Hexagonal CaTiCo10 from first principles

The starting structure is that of YCo5 (P6/mmm), with Y replaced by equal parts of Ca and Ti in one ordered arrangement.

Method
We optimised the atoms and lattice with plane-wave PBE in VASP, keeping the symmetry. For comparison we relaxed it with the machine-learned potential PET-OMat-S.

Computing times, on virtual CPUs of a shared server
Method | k-points | One run
PBE (VASP) | 8×8×4 | 2.9 min on 8 CPUs
PET-OMat-S | n/a | under 1 s on 1 CPU
One run is the wall time to compute the 12-atom cell from scratch, at fixed geometry with those k-points, plus any analysis of its bands, orbitals and charges, which differs between methods.

The spins were started parallel, and another order may lie lower.

Structure
data_CaTiCo10
_symmetry_space_group_name_H-M 'P6/mmm'
_symmetry_Int_Tables_number 191
_cell_length_a 4.774
_cell_length_b 4.774
_cell_length_c 7.961
_cell_angle_alpha 90
_cell_angle_beta 90
_cell_angle_gamma 120
loop_
_atom_site_label
_atom_site_fract_x
_atom_site_fract_y
_atom_site_fract_z
Ca1 0 0 0.5
Ti1 0 0 0
Co1 0.3333 0.6667 0
Co2 0 0.5 0.2455
Co3 0.3333 0.6667 0.5

Properties
Property | Method and value
Formation energy (eV/atom) | PET-OMat-S gives 0.066
Volume per atom (Å³) | PET-OMat-S gives 13.12
Bulk modulus (GPa) | PET-OMat-S gives 139

Stability
At 0 K, PET-OMat-S finds it unstable, with imaginary vibration in a supercell of 48 atoms (down to 43i cm⁻¹). In PBE it is unstable against its elements.